Relaxed structures: La2Rh

In La2Rh, every Rh atom was replaced by Co, Pd or Ir. Each began in the structure of La2Rh, and the atoms and the lattice relaxed within its symmetry.

La2Rh (R-3m), relaxed in PBEsol (Quantum ESPRESSO) (doubtful):
{"group": "R-3m", "cell": {"a": 4.241, "c": 17.129}, "sites": [["La", "6c", 0, 0, 0.2487], ["Rh", "3a", 0, 0, 0]]}

La2Rh (R-3m), relaxed in N12 (VASP):
{"group": "R-3m", "cell": {"a": 4.249, "c": 17.461}, "sites": [["La", "6c", 0, 0, 0.2483], ["Rh", "3a", 0, 0, 0]]}

La2Co (R-3m), relaxed in r2SCAN (GPAW):
{"group": "R-3m", "cell": {"a": 4.12, "c": 18.099}, "sites": [["Co", "3a", 0, 0, 0], ["La", "6c", 0, 0, 0.2542]]}

La2Pd (R-3m), relaxed in N12 (VASP):
{"group": "R-3m", "cell": {"a": 4.388, "c": 16.867}, "sites": [["La", "6c", 0, 0, 0.2434], ["Pd", "3a", 0, 0, 0]]}

La2Pd (R-3m), relaxed in r2SCAN (GPAW) (doubtful: it relaxed to a cell whose proportions differ from the given one's by over 8%):
{"group": "R-3m", "cell": {"a": 4.378, "c": 17.805}, "sites": [["La", "6c", 0, 0, 0.2462], ["Pd", "3a", 0, 0, 0]]}

La2Ir (R-3m), relaxed in PBEsol (Quantum ESPRESSO) (doubtful):
{"group": "R-3m", "cell": {"a": 4.311, "c": 16.805}, "sites": [["Ir", "3a", 0, 0, 0], ["La", "6c", 0, 0, 0.2497]]}

La2Co (R-3m), held on the lattice of La2Rh, relaxed in PBEsol (Quantum ESPRESSO) (doubtful):
{"group": "R-3m", "cell": {"a": 4.241, "c": 17.15}, "sites": [["Co", "3a", 0, 0, 0], ["La", "6c", 0, 0, 0.2542]]}

La2Co (R-3m), held on the lattice of La2Rh, relaxed in N12 (VASP):
{"group": "R-3m", "cell": {"a": 4.249, "c": 17.47}, "sites": [["Co", "3a", 0, 0, 0], ["La", "6c", 0, 0, 0.2535]]}

La2Co (R-3m), held on the lattice of La2Rh, relaxed in r2SCAN (GPAW):
{"group": "R-3m", "cell": {"a": 4.265, "c": 18.522}, "sites": [["Co", "3a", 0, 0, 0], ["La", "6c", 0, 0, 0.258]]}
